Relaxed structures: Cd7S3Se2Te2

Biaxial strain was applied to Cd7S3Se2Te2 in the (010) plane. Positive strain is tensile. Indices refer to the conventional cell of the ordered crystal (Imm2). The atoms and the rest of the lattice relaxed, so that the only stress is the imposed one.

Cd7S3Se2Te2 (Imm2), -1% biaxial strain in the (010) plane, relaxed in PBE (VASP):
{"group": "Imm2", "cell": {"a": 4.343, "b": 31.088, "c": 6.112}, "sites": [["Cd", "2b", 0, 0.5, 0.9815], ["Cd", "4d", 0, 0.0646, 0.983], ["Cd", "4d", 0, 0.2176, 0], ["Cd", "4d", 0, 0.364, 0.0355], ["S", "2a", 0, 0, 0.2477], ["S", "4d", 0, 0.4351, 0.2492], ["Se", "4d", 0, 0.2879, 0.2481], ["Te", "4d", 0, 0.1398, 0.2446]]}

Cd7S3Se2Te2 (Imm2), -0.5% biaxial strain in the (010) plane, relaxed in PBE (VASP):
{"group": "Imm2", "cell": {"a": 4.365, "b": 30.943, "c": 6.143}, "sites": [["Cd", "2b", 0, 0.5, 0.9807], ["Cd", "4d", 0, 0.0646, 0.9821], ["Cd", "4d", 0, 0.2176, 0.9989], ["Cd", "4d", 0, 0.3639, 0.0343], ["S", "2a", 0, 0, 0.2484], ["S", "4d", 0, 0.4351, 0.2499], ["Se", "4d", 0, 0.2879, 0.2493], ["Te", "4d", 0, 0.1397, 0.2458]]}

Cd7S3Se2Te2 (Imm2), +0.5% biaxial strain in the (010) plane, relaxed in PBE (VASP):
{"group": "Imm2", "cell": {"a": 4.409, "b": 30.664, "c": 6.204}, "sites": [["Cd", "2a", 0, 0, 0.9794], ["Cd", "4d", 0, 0.1362, 0.0321], ["Cd", "4d", 0, 0.2825, 0.9971], ["Cd", "4d", 0, 0.4354, 0.9804], ["S", "2b", 0, 0.5, 0.2495], ["S", "4d", 0, 0.0649, 0.2513], ["Se", "4d", 0, 0.2123, 0.2515], ["Te", "4d", 0, 0.3603, 0.2482]]}

Cd7S3Se2Te2 (Imm2), +1% biaxial strain in the (010) plane, relaxed in PBE (VASP):
{"group": "Imm2", "cell": {"a": 4.431, "b": 30.53, "c": 6.235}, "sites": [["Cd", "2a", 0, 0, 0.9788], ["Cd", "4d", 0, 0.1362, 0.0311], ["Cd", "4d", 0, 0.2825, 0.9961], ["Cd", "4d", 0, 0.4354, 0.9797], ["S", "2b", 0, 0.5, 0.25], ["S", "4d", 0, 0.0649, 0.2519], ["Se", "4d", 0, 0.2123, 0.2525], ["Te", "4d", 0, 0.3603, 0.2493]]}

Cd7S3Se2Te2 (Imm2), +1% biaxial strain in the (010) plane, other dimensions held, relaxed in PBE (VASP):
{"group": "Imm2", "cell": {"a": 4.431, "b": 30.802, "c": 6.235}, "sites": [["Cd", "2a", 0, 0, 0.9803], ["Cd", "4d", 0, 0.1363, 0.0317], ["Cd", "4d", 0, 0.2825, 0.9968], ["Cd", "4d", 0, 0.4354, 0.9808], ["S", "2b", 0, 0.5, 0.2493], ["S", "4d", 0, 0.065, 0.2511], ["Se", "4d", 0, 0.2124, 0.2515], ["Te", "4d", 0, 0.3603, 0.2484]]}
